Relaxed structures: NbAs

In NbAs, one Nb atom in 18 was replaced by Ta or W. All runs used one cell of 36 atoms, in which the atoms and the lattice relaxed.

Ta substituting for Nb in NbAs (P-6m2), 1 in 18, relaxed in PBE (VASP):
{"group": "R3m", "cell": {"a": 10.263, "c": 20.948}, "sites": [["As", "9b", 0.111, 0.2221, 0.7777], ["As", "9b", 0.1111, 0.5555, 0.2777], ["As", "9b", 0.1111, 0.5555, 0.1112], ["As", "9b", 0.1111, 0.2221, 0.9445], ["As", "9b", 0.1111, 0.5555, 0.7778], ["As", "9b", 0.1111, 0.2222, 0.2778], ["Nb", "3a", 0, 0, 0.0278], ["Nb", "3a", 0, 0, 0.3612], ["Nb", "3a", 0, 0, 0.5278], ["Nb", "3a", 0, 0, 0.6944], ["Nb", "3a", 0, 0, 0.8611], ["Nb", "18c", 0, 0.3333, 0.3611], ["Nb", "18c", 0.0001, 0.3337, 0.5278], ["Ta", "3a", 0, 0, 0.1944]]}

W substituting for Nb in NbAs (P-6m2), 1 in 18, relaxed in PBE (VASP):
{"group": "R3m", "cell": {"a": 10.261, "c": 20.867}, "sites": [["As", "9b", 0.1103, 0.2205, 0.112], ["As", "9b", 0.1103, 0.2206, 0.277], ["As", "9b", 0.1105, 0.5552, 0.2776], ["As", "9b", 0.1107, 0.5554, 0.1113], ["As", "9b", 0.1108, 0.2216, 0.9444], ["As", "9b", 0.111, 0.2219, 0.7775], ["Nb", "3a", 0, 0, 0.0277], ["Nb", "3a", 0, 0, 0.3616], ["Nb", "3a", 0, 0, 0.5279], ["Nb", "3a", 0, 0, 0.6941], ["Nb", "3a", 0, 0, 0.861], ["Nb", "18c", 0.0004, 0.3342, 0.6945], ["Nb", "18c", 0.0011, 0.334, 0.8611], ["W", "3a", 0, 0, 0.1945]]}
